Relaxed structures: PdPtNi6

Shear strain was applied to PdPtNi6 between [001] and [110]. The strain is the decrease of the right angle between them, in hundredths of a radian. Only the atoms relaxed in the strained cells.

PdPtNi6 (P4/mmm), +1.12% shear strain between [001] and [110], spin-polarized, relaxed in PBEsol:
{"group": "C2/m", "cell": {"a": 5.083, "b": 5.083, "c": 7.188, "beta": 90.64}, "sites": [["Ni", "2b", 0, 0.5, 0], ["Ni", "2d", 0, 0.5, 0.5], ["Ni", "8j", 0.2497, 0.25, 0.7502], ["Pd", "2c", 0, 0, 0.5], ["Pt", "2a", 0, 0, 0]]}

PdPtNi6 (P4/mmm), +2.25% shear strain between [001] and [110], spin-polarized, relaxed in PBEsol:
{"group": "C2/m", "cell": {"a": 5.083, "b": 5.083, "c": 7.188, "beta": 91.29}, "sites": [["Ni", "2b", 0, 0.5, 0], ["Ni", "2d", 0, 0.5, 0.5], ["Ni", "8j", 0.2494, 0.2501, 0.7502], ["Pd", "2c", 0, 0, 0.5], ["Pt", "2a", 0, 0, 0]]}

PdPtNi6 (P4/mmm), +3.38% shear strain between [001] and [110], spin-polarized, relaxed in PBEsol:
{"group": "C2/m", "cell": {"a": 5.084, "b": 5.083, "c": 7.189, "beta": 91.94}, "sites": [["Ni", "2b", 0, 0.5, 0], ["Ni", "2d", 0, 0.5, 0.5], ["Ni", "8j", 0.2491, 0.2501, 0.7502], ["Pd", "2c", 0, 0, 0.5], ["Pt", "2a", 0, 0, 0]]}
